Relaxed structures: CdTe

In CdTe, one Cd atom in 16 was replaced by Al, Mn or In. All runs used one cell of 32 atoms, in which the atoms and the lattice relaxed.

Al substituting for Cd in CdTe (F-43m), 1 in 16, relaxed in PBEsol (VASP):
{"group": "I-43m", "cell": {"a": 12.992}, "sites": [["Al", "2a", 0, 0, 0], ["Cd", "6b", 0, 0, 0.5], ["Cd", "24g", 0.0026, 0.2489, 0.2489], ["Te", "8c", 0.1188, 0.1188, 0.8812], ["Te", "24g", 0.1237, 0.3738, 0.6262]]}
